Relaxed structures: ReMoS4

A uniaxial stress strained a sheet of ReMoS4 in its plane, at right angles to a shortest lattice vector. Positive strain is tensile. The atoms and the rest of the lattice relaxed, so that the only stress is the imposed one.

A sheet of ReMoS4, -0.8% uniaxial strain in its plane, at right angles to a shortest lattice vector, relaxed in PBEsol (GPAW):
6
Lattice="0 3.0867 0 -5.412 0 0 0 0 16.1231" pbc="T T F"
S -1.801 0 6.409
S -4.521 1.543 6.552
Re -3.486 0 8.062
Mo -1.016 1.543 8.062
S -4.521 1.543 9.571
S -1.801 0 9.714

A sheet of ReMoS4, +0.8% uniaxial strain in its plane, at right angles to a shortest lattice vector, relaxed in PBEsol (GPAW):
6
Lattice="0 3.0783 0 -5.4993 0 0 0 0 16.1231" pbc="T T F"
S -1.832 0 6.418
S -4.596 1.539 6.566
Re -3.533 0 8.062
Mo -1.033 1.539 8.062
S -4.596 1.539 9.557
S -1.832 0 9.705

A sheet of ReMoS4, +1.6% uniaxial strain in its plane, at right angles to a shortest lattice vector, relaxed in PBEsol (GPAW):
6
Lattice="0 3.0747 0 -5.5429 0 0 0 0 16.1231" pbc="T T F"
S -1.848 0 6.423
S -4.633 1.537 6.573
Re -3.558 0 8.062
Mo -1.041 1.537 8.062
S -4.633 1.537 9.55
S -1.848 0 9.7

A sheet of ReMoS4, +1.6% uniaxial strain in its plane, at right angles to a shortest lattice vector, other dimensions held, relaxed in PBEsol (GPAW):
6
Lattice="0 3.0823 0 -5.5429 0 0 0 0 16.1231" pbc="T T F"
S -1.848 0 6.426
S -4.632 1.541 6.574
Re -3.56 0 8.062
Mo -1.041 1.541 8.062
S -4.632 1.541 9.549
S -1.848 0 9.697
